Relaxed structures: Cu5Al

The outermost plane of Cu on both faces of a (10-10) film of Cu5Al was replaced by Co, Ru or Ag. The film has 12 atoms in its cell. They relaxed, at the in-plane lattice that an earlier step gave it.

A (10-10) film of Cu5Al, about 8 Å thick ({11-20} on the underlying hexagonal axes), relaxed in PBEsol:
12
Lattice="4.4179 0 0 0 4.1649 0 0 0 19.3907" pbc="T T F"
Cu 4.382 0 6.6
Cu 2.978 2.082 6.598
Al 2.204 0 7.72
Cu 0.734 2.082 7.73
Cu 0.013 0 9.101
Cu 2.943 2.082 9.101
Cu 2.222 0 10.29
Cu 0.734 2.082 10.289
Al 4.413 0 11.671
Cu 2.943 2.082 11.661
Cu 2.173 0 12.79
Cu 0.769 2.082 12.793

A (10-10) film of Cu5Al, about 8 Å thick ({11-20} on the underlying hexagonal axes), with Co for the outermost Cu, spin-polarized, relaxed in PBEsol:
12
Lattice="4.4179 0 0 0 4.1649 0 0 0 19.1951" pbc="T T F"
Co 4.241 0 6.563
Co 3.114 2.082 6.556
Al 2.133 0 7.61
Cu 0.8 2.082 7.626
Cu 4.408 0 8.992
Cu 2.976 2.082 9.002
Cu 2.199 0 10.203
Cu 0.767 2.082 10.193
Al 4.342 0 11.586
Cu 3.009 2.082 11.569
Co 2.032 0 12.632
Co 0.905 2.082 12.64

A (10-10) film of Cu5Al, about 8 Å thick ({11-20} on the underlying hexagonal axes), with Ru for the outermost Cu, relaxed in PBEsol:
12
Lattice="4.4179 0 0 0 4.1649 0 0 0 19.1951" pbc="T T F"
Ru 3.075 2.082 6.3
Ru 4.253 0 6.39
Al 2.149 0 7.658
Cu 0.803 2.082 7.671
Cu 0.004 0 8.98
Cu 2.97 2.082 8.953
Cu 2.213 0 10.215
Cu 0.761 2.082 10.242
Al 4.358 0 11.537
Cu 3.012 2.082 11.524
Ru 2.044 0 12.805
Ru 0.867 2.082 12.895

A (10-10) film of Cu5Al, about 8 Å thick ({11-20} on the underlying hexagonal axes), with Ag for the outermost Cu, relaxed in PBEsol:
12
Lattice="4.4179 0 0 0 4.1649 0 0 0 19.1951" pbc="T T F"
Ag 0.226 0 6.107
Ag 2.72 2.082 6.102
Al 2.326 0 7.645
Cu 0.633 2.082 7.689
Cu 0.033 0 8.998
Cu 2.897 2.082 8.98
Cu 2.242 0 10.197
Cu 0.688 2.082 10.215
Cu 2.842 2.082 11.506
Al 0.117 0 11.55
Ag 2.435 0 13.088
Ag 0.511 2.082 13.093
